Relaxed structures: Mg2PdAg

Biaxial strain was applied to Mg2PdAg in the (110) plane. Positive strain is tensile. The atoms and the rest of the lattice relaxed, so that the only stress is the imposed one.

Mg2PdAg (P4/mmm), +1.2% biaxial strain in the (110) plane, relaxed in PBE (VASP):
{"group": "Cmmm", "cell": {"a": 4.528, "b": 4.627, "c": 6.722}, "sites": [["Ag", "2a", 0, 0, 0], ["Mg", "4l", 0, 0.5, 0.267], ["Pd", "2d", 0, 0, 0.5]]}

Mg2PdAg (P4/mmm), +2.4% biaxial strain in the (110) plane, relaxed in PBE (VASP):
{"group": "Cmmm", "cell": {"a": 4.481, "b": 4.682, "c": 6.802}, "sites": [["Ag", "2a", 0, 0, 0], ["Mg", "4l", 0, 0.5, 0.268], ["Pd", "2d", 0, 0, 0.5]]}

Mg2PdAg (P4/mmm), +3.6% biaxial strain in the (110) plane, relaxed in PBE (VASP):
{"group": "Cmmm", "cell": {"a": 4.439, "b": 4.737, "c": 6.881}, "sites": [["Ag", "2a", 0, 0, 0], ["Mg", "4l", 0, 0.5, 0.2688], ["Pd", "2d", 0, 0, 0.5]]}

Mg2PdAg (P4/mmm), +3.6% biaxial strain in the (110) plane, other dimensions held, relaxed in PBE (VASP):
{"group": "Cmmm", "cell": {"a": 4.573, "b": 4.737, "c": 6.881}, "sites": [["Ag", "2a", 0, 0, 0], ["Mg", "4l", 0, 0.5, 0.2698], ["Pd", "2d", 0, 0, 0.5]]}
